Computed properties of Zr3TaSi2 (Fmm2)

This crystal was modelled from Hf3TaSi2 (Fmm2) by replacing Hf by Zr.

Method
Structure relaxed by r2SCAN in our DFT code. Relaxed separately: the hybrid HSE06 (our DFT code).

Computing times, on virtual CPUs of a shared AMD EPYC server
Method | k-points | One run
r2SCAN (our DFT code) | 9×9×9 | 85 s on 1 CPU
r2SCAN-L (VASP) | 9×9×9 | not given
r2SCAN+SOC (our DFT code) | 9×9×9 | 2 min on 2 CPUs
HSE06 (our DFT code) | 7×7×7 | 67 s on 4 CPUs
One run is the wall time to compute the 6-atom cell from scratch, at fixed geometry with those k-points, plus any analysis of its bands, orbitals and charges, which differs between methods.

The plasma energy is the unscreened one, from the bands' slopes on the Fermi surface, which was sampled on a fine grid of its own, and not on the k-mesh. It is not the plasmon's energy, which is shifted by transitions between bands. Among metals that have been measured, Drude fits to optical data mostly come within 10% of such values for simple and noble metals. They are up to about 40% lower for transition metals and their compounds, and lower still for strongly correlated ones. The mean over directions is a root mean square. Spin-orbit coupling can matter with Ta: in tests on metals with 5d elements, it lowered the plasma energy by 5% typically and 17% at most. The resistivity is only the part that phonons cause in a perfect, ordered crystal, by the Boltzmann equation with harmonic phonons and no thermal expansion. In tests, half of 74 compounds measured 1.1 to 2 times r2SCAN's value, or 1.2 to 2.1 times PBEsol's, in part from their defects. A quarter measured more, carbides often several times as much, and a few about a third less than was computed. Spin-orbit coupling is left out, and can matter with Ta: in tests with Ta, W, Re, Ir and Pt, leaving it out put the resistivity 4 to 36% low. The mean over directions is the inverse of the mean conductivity, and is near a polycrystal's value. HSE06 tends to make a metal's bands too wide and its moments too large, so a GGA is often nearer to measurement.

Properties
Property | Method and value
Formation energy (eV/atom) | r2SCAN gives −0.766, HSE06 gives −0.819
Volume per atom (Å³) | r2SCAN gives 18.36, HSE06 gives 18.25
Resistivity from phonons at 300 K (mean over directions), in μΩ cm | r2SCAN gives 30.3
Drude plasma energy (mean over directions), in eV | r2SCAN gives 3.12

It has no band gap in r2SCAN, and the states at the Fermi level are mainly Zr d and Ta d. It has none in HSE06 either.

Stability
At 0 K, r2SCAN finds no imaginary vibration in a supercell of 48 atoms.

Structure
The crystal is orthorhombic, Fmm2 (No. 42), with a = 5.237 Å, b = 9.053 Å, c = 9.293 Å. Its sites are Si 8b (1/4, 1/4, 0.404); Zr 4a (0, 0, 0.999), 8c (0, 0.342, 0.156); Ta 4a (0, 0, 0.315).